Relaxed structures: InGeCrF6

A uniaxial stress strained InGeCrF6 along [11-20]. Positive strain is tensile. Indices refer to the conventional cell of the ordered crystal (P3). The atoms and the rest of the lattice relaxed, so that the only stress is the imposed one.

InGeCrF6 (P3), -1.5% uniaxial strain along [11-20], spin-polarized, relaxed in rVV10 (doubtful):
9
Lattice="2.8088 0.0034 4.9682 2.8072 -0.0159 -4.9672 -0.0131 5.2793 0.0114" pbc="T T T"
In 2.806 -0.01 -4.963
F 2.526 3.495 -3.212
Cr 2.801 2.472 -1.645
F 4.317 3.479 -1.132
F 1.621 3.529 -0.618
F 2.982 1.393 0.039
Ge 2.788 2.632 1.654
F 1.321 1.383 2.304
F 4.06 1.399 2.652

InGeCrF6 (P3), -0.75% uniaxial strain along [11-20], spin-polarized, relaxed in rVV10 (doubtful):
9
Lattice="2.8296 0.0031 4.9531 2.8291 -0.0081 -4.9527 -0.0052 5.2549 0.0066" pbc="T T T"
In 2.828 0.003 -4.951
F 2.549 3.489 -3.21
Cr 2.827 2.466 -1.645
F 4.33 3.483 -1.12
F 1.63 3.506 -0.62
F 3.01 1.384 0.039
Ge 2.821 2.62 1.65
F 1.344 1.379 2.298
F 4.107 1.388 2.632

InGeCrF6 (P3), +0.75% uniaxial strain along [11-20], spin-polarized, relaxed in rVV10 (doubtful):
9
Lattice="2.8724 -0.0035 4.9223 2.8719 0.0086 -4.922 0.0047 5.2099 -0.0064" pbc="T T T"
F 2.589 3.481 -3.203
Cr 2.874 2.453 -1.646
F 4.358 3.485 -1.098
F 1.651 3.464 -0.62
F 3.064 1.366 0.035
Ge 2.88 2.594 1.641
F 1.383 1.371 2.279
F 4.195 1.363 2.592
In 2.873 0.016 4.92

InGeCrF6 (P3), +1.5% uniaxial strain along [11-20], spin-polarized, relaxed in rVV10 (doubtful):
9
Lattice="2.8947 -0.007 4.9071 2.8924 0.0145 -4.9057 0.0077 5.1878 -0.0129" pbc="T T T"
F 2.606 3.478 -3.198
Cr 2.896 2.445 -1.646
F 4.372 3.483 -1.088
F 1.664 3.442 -0.616
F 3.091 1.354 0.034
Ge 2.909 2.58 1.636
F 1.399 1.367 2.266
F 4.237 1.351 2.575
In 2.897 0.016 4.901

InGeCrF6 (P3), +1.5% uniaxial strain along [11-20], other dimensions held, spin-polarized, relaxed in rVV10 (doubtful):
9
Lattice="2.8935 0 4.9377 2.8935 0 -4.9377 0 5.2318 0" pbc="T T T"
F 2.613 3.491 -3.207
Cr 2.893 2.464 -1.649
F 4.373 3.497 -1.092
F 1.662 3.471 -0.627
F 3.083 1.377 0.039
Ge 2.902 2.593 1.65
F 1.391 1.392 2.292
F 4.229 1.377 2.6
In 2.896 5.229 4.931
